Relaxed structures: Co2MnGa

Films of Co2MnGa with (110) faces were cut to different thicknesses. Each has the bulk's composition, and bare surfaces. The in-plane lattice was held at the bulk's, and all atoms relaxed.

The (110) surface of Co2MnGa (Fm-3m), 4.0 Å film, spin-polarized, relaxed in PBEsol (Quantum ESPRESSO):
8
Lattice="3.9801 0 0 0 5.6287 0 0 0 14.9916" pbc="T T F"
Ga 1.99 2.814 6.238
Mn 1.99 0 6.272
Co 0 1.48 6.734
Co 0 4.149 6.734
Co 1.99 1.334 8.258
Co 1.99 4.294 8.258
Mn 0 2.814 8.719
Ga 0 0 8.753
